Relaxed structures: FeTaO4

In FeTaO4, every Fe atom was replaced by V or Ni. Each began in the structure of FeTaO4, and the atoms and the lattice relaxed within its symmetry.

FeTaO4 (F222), spin-polarized, relaxed in N12 (VASP):
{"group": "F222", "cell": {"a": 5.381, "b": 5.383, "c": 9.934}, "sites": [["Fe", "4a", 0, 0, 0], ["O", "8g", 0, 0, 0.2124], ["O", "8h", 0.25, 0.25, 0.0494], ["Ta", "4c", 0.25, 0.25, 0.25]]}

FeTaO4 (started in F222), spin-polarized, relaxed in HISS (our DFT code):
{"group": "I-4m2", "cell": {"a": 3.84, "c": 9.92}, "sites": [["Fe", "2a", 0, 0, 0], ["O", "4e", 0, 0, 0.2123], ["O", "4f", 0, 0.5, 0.0509], ["Ta", "2c", 0, 0.5, 0.25]]}

FeTaO4 (started in F222), spin-polarized, relaxed in vdW-DF-cx (SIESTA):
{"group": "I-4m2", "cell": {"a": 3.86, "c": 9.86}, "sites": [["Fe", "2a", 0, 0, 0], ["O", "4e", 0, 0, 0.215], ["O", "4f", 0, 0.5, 0.5469], ["Ta", "2d", 0, 0.5, 0.75]]}

VTaO4 (F222), spin-polarized, not the ground state, relaxed in PBEsol (our DFT code):
{"group": "F222", "cell": {"a": 5.511, "b": 5.513, "c": 9.294}, "sites": [["O", "8g", 0, 0, 0.2186], ["O", "8h", 0.25, 0.25, 0.0347], ["Ta", "4c", 0.25, 0.25, 0.25], ["V", "4a", 0, 0, 0]]}

VTaO4 (F222), spin-polarized, not the ground state, relaxed in N12 (VASP):
{"group": "F222", "cell": {"a": 5.46, "b": 5.462, "c": 9.493}, "sites": [["O", "8g", 0, 0, 0.215], ["O", "8h", 0.25, 0.25, 0.0408], ["Ta", "4c", 0.25, 0.25, 0.25], ["V", "4a", 0, 0, 0]]}

VTaO4 (F222), spin-polarized, not the ground state, relaxed in r2SCAN+rVV10 (our DFT code):
{"group": "F222", "cell": {"a": 5.507, "b": 5.508, "c": 9.491}, "sites": [["O", "8g", 0, 0, 0.2188], ["O", "8h", 0.25, 0.25, 0.0396], ["Ta", "4c", 0.25, 0.25, 0.25], ["V", "4a", 0, 0, 0]]}

VTaO4 (started in F222), spin-polarized, not the ground state, relaxed in HSE06 (our DFT code):
{"group": "I-4m2", "cell": {"a": 3.889, "c": 9.622}, "sites": [["O", "4e", 0, 0, 0.2164], ["O", "4f", 0, 0.5, 0.0433], ["Ta", "2c", 0, 0.5, 0.25], ["V", "2a", 0, 0, 0]]}

VTaO4 (started in F222), spin-polarized, not the ground state, relaxed in HISS (our DFT code):
{"group": "I-4m2", "cell": {"a": 3.877, "c": 9.616}, "sites": [["O", "4e", 0, 0, 0.2161], ["O", "4f", 0, 0.5, 0.0441], ["Ta", "2c", 0, 0.5, 0.25], ["V", "2a", 0, 0, 0]]}

NiTaO4 (I-4m2), relaxed in PBEsol (our DFT code):
{"group": "I-4m2", "cell": {"a": 3.876, "c": 9.137}, "sites": [["Ni", "2a", 0, 0, 0], ["O", "4e", 0, 0, 0.2081], ["O", "4f", 0, 0.5, 0.0344], ["Ta", "2c", 0, 0.5, 0.25]]}

NiTaO4 (I-4m2), relaxed in N12 (VASP):
{"group": "I-4m2", "cell": {"a": 3.859, "c": 9.153}, "sites": [["Ni", "2a", 0, 0, 0], ["O", "4e", 0, 0, 0.2088], ["O", "4f", 0, 0.5, 0.0363], ["Ta", "2c", 0, 0.5, 0.25]]}

NiTaO4 (I-4m2), relaxed in r2SCAN+rVV10 (our DFT code) (doubtful: a missing or small moment may come from starting with too little spin, or none):
{"group": "I-4m2", "cell": {"a": 3.886, "c": 9.002}, "sites": [["Ni", "2a", 0, 0, 0], ["O", "4e", 0, 0, 0.2101], ["O", "4f", 0, 0.5, 0.0316], ["Ta", "2c", 0, 0.5, 0.25]]}

NiTaO4 (I-4m2), relaxed in HSE06 (our DFT code) (doubtful: a missing or small moment may come from starting with too little spin, or none):
{"group": "I-4m2", "cell": {"a": 3.907, "c": 8.938}, "sites": [["Ni", "2a", 0, 0, 0], ["O", "4e", 0, 0, 0.208], ["O", "4f", 0, 0.5, 0.0316], ["Ta", "2c", 0, 0.5, 0.25]]}

NiTaO4 (I-4m2), relaxed in HISS (our DFT code) (doubtful: a missing or small moment may come from starting with too little spin, or none):
{"group": "I-4m2", "cell": {"a": 3.892, "c": 8.882}, "sites": [["Ni", "2a", 0, 0, 0], ["O", "4e", 0, 0, 0.208], ["O", "4f", 0, 0.5, 0.031], ["Ta", "2c", 0, 0.5, 0.25]]}

NiTaO4 (started in I-4m2), relaxed in vdW-DF-cx (SIESTA):
{"group": "F222", "cell": {"a": 5.511, "b": 5.512, "c": 9.096}, "sites": [["Ni", "4a", 0, 0, 0], ["O", "8g", 0, 0, 0.2113], ["O", "8h", 0.25, 0.25, 0.5333], ["Ta", "4d", 0.25, 0.25, 0.75]]}

NiTaO4 (F222), held on the lattice of FeTaO4, spin-polarized, relaxed in r2SCAN (our DFT code):
{"group": "F222", "cell": {"a": 5.453, "b": 5.454, "c": 9.924}, "sites": [["Ni", "4a", 0, 0, 0], ["O", "8g", 0, 0, 0.2094], ["O", "8h", 0.25, 0.25, 0.0465], ["Ta", "4c", 0.25, 0.25, 0.25]]}

NiTaO4 (F222), held on the lattice of FeTaO4, spin-polarized, relaxed in PBEsol (our DFT code):
{"group": "F222", "cell": {"a": 5.427, "b": 5.429, "c": 9.914}, "sites": [["Ni", "4a", 0, 0, 0], ["O", "8g", 0, 0, 0.2047], ["O", "8h", 0.25, 0.25, 0.0465], ["Ta", "4c", 0.25, 0.25, 0.25]]}

NiTaO4 (F222), held on the lattice of FeTaO4, spin-polarized, relaxed in N12 (VASP):
{"group": "F222", "cell": {"a": 5.381, "b": 5.382, "c": 9.936}, "sites": [["Ni", "4a", 0, 0, 0], ["O", "8g", 0, 0, 0.2059], ["O", "8h", 0.25, 0.25, 0.048], ["Ta", "4c", 0.25, 0.25, 0.25]]}

NiTaO4 (F222), held on the lattice of FeTaO4, spin-polarized, relaxed in r2SCAN+rVV10 (our DFT code):
{"group": "F222", "cell": {"a": 5.448, "b": 5.449, "c": 9.861}, "sites": [["Ni", "4a", 0, 0, 0], ["O", "8g", 0, 0, 0.2096], ["O", "8h", 0.25, 0.25, 0.0454], ["Ta", "4c", 0.25, 0.25, 0.25]]}

NiTaO4 (started in F222), held on the lattice of FeTaO4, spin-polarized, relaxed in HSE06 (our DFT code):
{"group": "I-4m2", "cell": {"a": 3.853, "c": 9.959}, "sites": [["Ni", "2a", 0, 0, 0], ["O", "4e", 0, 0, 0.2104], ["O", "4f", 0, 0.5, 0.5469], ["Ta", "2d", 0, 0.5, 0.75]]}

NiTaO4 (started in F222), held on the lattice of FeTaO4, spin-polarized, relaxed in HISS (our DFT code):
{"group": "I-4m2", "cell": {"a": 3.84, "c": 9.92}, "sites": [["Ni", "2a", 0, 0, 0], ["O", "4e", 0, 0, 0.2106], ["O", "4f", 0, 0.5, 0.0462], ["Ta", "2c", 0, 0.5, 0.25]]}
